Crystal record: Al4NPAs2 (P-4m2)

Al4NPAs2 was modelled from Ga4NPAs2 (P-4m2; itself made from GaP by substitution) by replacing Ga by Al.

Structure relaxed by r2SCAN in our DFT code. Also run on that structure: the hybrid HSE06 (VASP).

Computing times, on virtual CPUs of a shared AMD EPYC server
Method | k-points | One run
r2SCAN (our DFT code) | 7×7×2 | 23 s on 1 CPU
SCAN (VASP) | 7×7×2 | not given
TASK (VASP) | 7×7×2 | not given
PBE0-1/3 (VASP) | 4×4×1 | not given
HSE06 (VASP) | 4×4×1 | not given
One run is the wall time to compute the 8-atom cell from scratch, at fixed geometry with those k-points, plus any analysis of its bands, orbitals and charges, which differs between methods.

The formation energy's elemental references include orthorhombic P. For the thermal conductivity, force constants were fitted to randomly displaced supercells, with k-meshes of their own, for the phonons' Boltzmann equation with three-phonon, four-phonon and isotope scattering. The crystal is perfect, ordered and at its 0 K volume, and conduction and scattering by electrons are left out. With r2SCAN or PBEsol, half of about 90 measured crystals came within a fifth and nine in ten within a factor of 2, not counting the softest and most anharmonic, for which no value is given. A random alloy can conduct several times less than an ordered one, and tens of times less if its masses differ widely. A learned potential lacks long-range dipole forces, and is typically 10 to 25% from DFT.

The crystal is tetragonal (P-4m2). Its primitive cell in JSON:
{"lattice_angstrom": [[3.7636, 0.0, 0.0], [0.0, 3.7636, 0.0], [0.0, 0.0, 10.3874]], "species": ["N", "P", "Al", "Al", "Al", "Al", "As", "As"], "fractional": [[0.0, 0.0, 0.5], [0.0, 0.0, 0.0], [0.5, 0.0, 0.8644], [0.0, 0.5, 0.1356], [0.5, 0.0, 0.4218], [0.0, 0.5, 0.5782], [0.5, 0.5, 0.2783], [0.5, 0.5, 0.7217]]}

Band gap (eV): r2SCAN gives 1.12, HSE06 gives 1.46
Formation energy (eV/atom): r2SCAN gives −0.656
Volume per atom (Å³): r2SCAN gives 18.39
Mean lattice thermal conductivity at 300 K (W/(m K)): r2SCAN gives 23.4

In r2SCAN the valence edge is mainly As p. PBE0-1/3 typically makes a semiconductor's gap 1.1 eV too wide. The hybrid PBE0-1/3 in the program VASP disagrees on the band gap, giving 2.57 eV. WC in the program GPAW disagrees on the band gap, giving 0.66 eV.

At 0 K, r2SCAN finds no imaginary vibration at the zone centre.